Crystal record: FePdPt3 (P-1)

This crystal was derived from FePdNi3 (P-1) by replacing Ni by Pt.

VASP relaxed the cell in r2SCAN, with PBE PAW potentials (Fe, Pd, Pt), a 450 eV cutoff, Gaussian smearing of 0.1 eV. A copy was also relaxed with PBEsol (VASP) and the machine-learned potential PET-OMat-S.

Computing times, on virtual CPUs of a shared Intel Xeon server
Method | k-points | One run
r2SCAN (VASP) | 8×7×6 | not given
r2SCAN (GPAW) | 8×7×6 | 29 min on 8 CPUs
PBEsol (VASP) | 8×7×6 | not given
PET-OMat-S | n/a | under 1 s on 1 CPU
PBEsol+DMFT (w2dynamics) | 8×6×6 | not given
One run is the wall time to compute the 10-atom cell from scratch, at fixed geometry with those k-points, plus any analysis of its bands, orbitals and charges, which differs between methods. DMFT's k-points and times are for primitive cells, which can have fewer atoms, and one run covers its bands and all the iterations of its loop.

r2SCAN tends to overstate a metal's moments. Bulk FePdPt3 was computed with parallel spins. At its relaxed geometry under PBEsol, one antiparallel start ends about 50 meV per magnetic atom higher, and no other order was tried.

The crystal is triclinic (P-1). Its primitive cell in JSON:
{"lattice_angstrom": [[4.7598, -0.025, 0.038], [1.5898, 5.2605, 0.0055], [1.5437, 0.9708, 5.8992]], "species": ["Fe", "Fe", "Pt", "Pt", "Pt", "Pt", "Pt", "Pt", "Pd", "Pd"], "fractional": [[0.2103, 0.293, 0.5956], [0.7897, 0.707, 0.4044], [0.1921, 0.789, 0.5975], [0.8079, 0.211, 0.4025], [0.3951, 0.5944, 0.2068], [0.6049, 0.4056, 0.7932], [0.4109, 0.0914, 0.2085], [0.5891, 0.9086, 0.7915], [0.0, 0.0, 0.0], [0.0, 0.5, 0.0]]}

At 0 K, PET-OMat-S finds no imaginary vibration in a supercell of 80 atoms.

Property | r2SCAN | PBEsol | PET-OMat-S
Formation energy (eV/atom) | −0.216 | −0.137 | −0.161
Spin moment per atom (μB) | 0.95 | 0.85 | n/a
Volume per atom (Å³) | 14.77 | 14.35 | 14.98
Bulk modulus (GPa) | n/a | n/a | 160

It has no band gap in r2SCAN, and the states at the Fermi level are mainly Pt d and Pd d. The force field EAM disagrees on the bulk modulus, giving 270 GPa. Dynamical mean-field theory (PBEsol+DMFT in w2dynamics; U = 6.6 eV and J = 0.82 eV on Fe d; U = 5.1 eV and J = 0.7 eV on Pd d) describes the paramagnet at 600 K. Such results depend on U and J. The paramagnet is a bad metal, in which d electrons of Fe scatter too strongly to form quasiparticles, so it has no mass enhancement. It has unscreened d moments of up to 2.9 μB.